Relaxed structures: Co7Ag

A uniaxial stress strained Co7Ag along [11-20]. Positive strain is tensile. The atoms and the rest of the lattice relaxed, so that the only stress is the imposed one.

Co7Ag (P-6m2), spin-polarized, relaxed in PBEsol (VASP):
{"group": "P-6m2", "cell": {"a": 5.048, "c": 4.039}, "sites": [["Ag", "1b", 0, 0, 0.5], ["Co", "1e", "2/3", "1/3", 0], ["Co", "3j", 0.1757, 0.3514, 0], ["Co", "3k", 0.0027, 0.5014, 0.5]]}

Co7Ag (P-6m2), -1.2% uniaxial strain along [11-20], spin-polarized, relaxed in PBEsol (VASP):
{"group": "Amm2", "cell": {"a": 4.048, "b": 4.987, "c": 8.786}, "sites": [["Ag", "2b", 0.5, 0, 0.665], ["Co", "2a", 0, 0, 0.0016], ["Co", "2a", 0, 0, 0.4908], ["Co", "2b", 0.5, 0, 0.1682], ["Co", "4d", 0, 0.2385, 0.2553], ["Co", "4e", 0.5, 0.2491, 0.4152]]}

Co7Ag (P-6m2), +1.2% uniaxial strain along [11-20], spin-polarized, relaxed in PBEsol (VASP):
{"group": "Amm2", "cell": {"a": 4.029, "b": 5.109, "c": 8.701}, "sites": [["Ag", "2b", 0.5, 0, 0.3315], ["Co", "2a", 0, 0, 0.0017], ["Co", "2a", 0, 0, 0.5088], ["Co", "2b", 0.5, 0, 0.8322], ["Co", "4d", 0, 0.2344, 0.7464], ["Co", "4e", 0.5, 0.2466, 0.5832]]}

Co7Ag (P-6m2), +2.4% uniaxial strain along [11-20], spin-polarized, relaxed in PBEsol (VASP):
{"group": "Amm2", "cell": {"a": 4.02, "b": 5.169, "c": 8.656}, "sites": [["Ag", "2b", 0.5, 0, 0.3295], ["Co", "2a", 0, 0, 0.0037], ["Co", "2a", 0, 0, 0.5087], ["Co", "2b", 0.5, 0, 0.8324], ["Co", "4d", 0, 0.2321, 0.7474], ["Co", "4e", 0.5, 0.2451, 0.5822]]}

Co7Ag (P-6m2), +2.4% uniaxial strain along [11-20], other dimensions held, spin-polarized, relaxed in PBEsol (VASP):
{"group": "Amm2", "cell": {"a": 4.039, "b": 5.169, "c": 8.743}, "sites": [["Ag", "2b", 0.5, 0, 0.3307], ["Co", "2a", 0, 0, 0.0025], ["Co", "2a", 0, 0, 0.5093], ["Co", "2b", 0.5, 0, 0.832], ["Co", "4d", 0, 0.2326, 0.7465], ["Co", "4e", 0.5, 0.2456, 0.5829]]}
